Relaxed structures: Sc4Ir2Rh

Films of Sc4Ir2Rh were cut with (0001) or (10-11) faces. Each has the bulk's composition, and bare surfaces. Indices refer to the conventional cell of the ordered crystal (R-3m). The in-plane lattice was held at the bulk's, and all atoms relaxed.

Sc4Ir2Rh (R-3m), relaxed in r2SCAN+rVV10:
{"group": "R-3m", "cell": {"a": 4.501, "c": 22.004}, "sites": [["Ir", "6c", 0, 0, 0.2513], ["Rh", "3a", 0, 0, 0], ["Sc", "6c", 0, 0, 0.127], ["Sc", "6c", 0, 0, 0.378]]}

The (0001) surface of Sc4Ir2Rh (R-3m), 14.6 Å film, relaxed in r2SCAN+rVV10:
14
Lattice="4.5007 0 0 -2.2503 3.8977 0 0 0 25.8403" pbc="T T F"
Sc 0 2.598 6.535
Ir 0 0 7.488
Sc 2.25 1.299 8.295
Rh 0 2.598 9.225
Sc 0 0 10.222
Ir 2.25 1.299 11.065
Sc 0 2.598 12.055
Sc 2.25 1.299 13.786
Ir 0 2.598 14.776
Sc 0 0 15.618
Rh 2.25 1.299 16.616
Sc 0 2.598 17.545
Ir 0 0 18.352
Sc 2.25 1.299 19.305

The (10-11) surface of Sc4Ir2Rh (R-3m), 7.6 Å film, relaxed in r2SCAN:
14
Lattice="4.5148 0 0 -2.2574 7.4757 0 0 0 19.7167" pbc="T T F"
Sc 2.257 6.374 6.53
Ir 0 1.355 7.278
Sc 0 4.039 7.427
Rh 0 6.737 7.846
Sc 2.257 2.015 8.438
Ir 2.257 4.804 8.725
Sc 0 0.062 9.489
Sc 0 5.355 10.227
Ir 2.257 0.613 10.992
Sc 2.257 3.402 11.278
Rh 2.257 6.156 11.871
Sc 0 1.378 12.289
Ir 0 4.062 12.439
Sc 0 6.519 13.186

The (10-11) surface of Sc4Ir2Rh (R-3m), 7.6 Å film, relaxed in PBEsol:
14
Lattice="4.4856 0 0 -2.2428 7.4029 0 0 0 19.7167" pbc="T T F"
Sc 2.243 6.308 6.543
Ir 0 1.337 7.297
Sc 0 3.998 7.436
Rh 0 6.682 7.861
Sc 2.243 2.003 8.452
Ir 2.243 4.767 8.73
Sc 0 0.064 9.496
Sc 0 5.301 10.221
Ir 2.243 0.597 10.987
Sc 2.243 3.361 11.264
Rh 2.243 6.085 11.856
Sc 0 1.367 12.281
Ir 0 4.027 12.42
Sc 0 6.459 13.174

The (10-11) surface of Sc4Ir2Rh (R-3m), 7.6 Å film, relaxed in r2SCAN+rVV10:
14
Lattice="4.5007 0 0 -2.2503 7.4492 0 0 0 19.7167" pbc="T T F"
Sc 2.25 6.355 6.528
Ir 0 1.351 7.281
Sc 0 4.028 7.424
Rh 0 6.723 7.856
Sc 2.25 2.015 8.445
Ir 2.25 4.792 8.729
Sc 0 0.064 9.492
Sc 0 5.334 10.225
Ir 2.25 0.606 10.988
Sc 2.25 3.383 11.271
Rh 2.25 6.124 11.861
Sc 0 1.369 12.292
Ir 0 4.046 12.435
Sc 0 6.493 13.189
